Computed properties of BiTaN2Cl2 (Cmmm)

The starting structure is that of NbO2 (P4_2/mnm), with O replaced by equal parts of N and Cl and Nb replaced by equal parts of Bi and Ta in one ordered arrangement.

Method
The geometry is from PBE (Quantum ESPRESSO, 80 Ry cutoff) under symmetry constraints. Values from the machine-learned potential SevenNet-l3i5 and RPBE (VASP) follow a separate relaxation.

Computing times, on virtual CPUs of a shared server
Method | k-points | One run
PBE (Quantum ESPRESSO) | 6×6×12 | 2.3 min on 8 CPUs
RPBE (VASP) | 6×6×12 | not given
SCAN (VASP) | 6×6×12 | not given
SevenNet-l3i5 | n/a | under 1 s on 1 CPU
One run is the wall time to compute the 6-atom cell from scratch, at fixed geometry with those k-points, plus any analysis of its bands, orbitals and charges, which differs between methods.

A machine-learned potential finds that this structure, once disturbed, distorts and gains at least 188 meV per atom. The density of states is a broadened average over interpolated bands, and can be 20% or more from the value at the Fermi level itself. The orbitals' densities at the program's own Fermi level add up to more than the PBE density of states. Two such values in three are over 10% too low, and some by half. A review of the runs doubts the density of states, as the k-mesh, or the interpolation on it, may be too coarse. A review of the runs doubts the density of states, as the average over energy may be far from the value at the Fermi level itself, and can even change the other way.

Structure
The crystal is orthorhombic (Cmmm). Its primitive cell in POSCAR format:
BiTaN2Cl2
1.0
3.5878 -5.0152 0
3.5878 5.0152 0
0 0 3.2051
N Cl Ta Bi
2 2 1 1
Direct
0.8209 0.8209 0.5
0.1791 0.1791 0.5
0.2503 0.7497 0
0.7497 0.2503 0
0 0 0
0.5 0.5 0.5

Stability
At 0 K, SevenNet-l3i5 finds it unstable, with imaginary vibration at the zone centre (down to 77i cm⁻¹).

Properties
Method | Formation energy (eV/atom) | Volume per atom (Å³) | Bulk modulus (GPa) | Density of states at E_F (states/eV per atom)
PBE | −0.425 | 19.22 | n/a | 0.20
SevenNet-l3i5 | −0.540 | 18.84 | 110 | n/a
RPBE | −0.278 | 19.74 | n/a | 0.21

It has no band gap in PBE.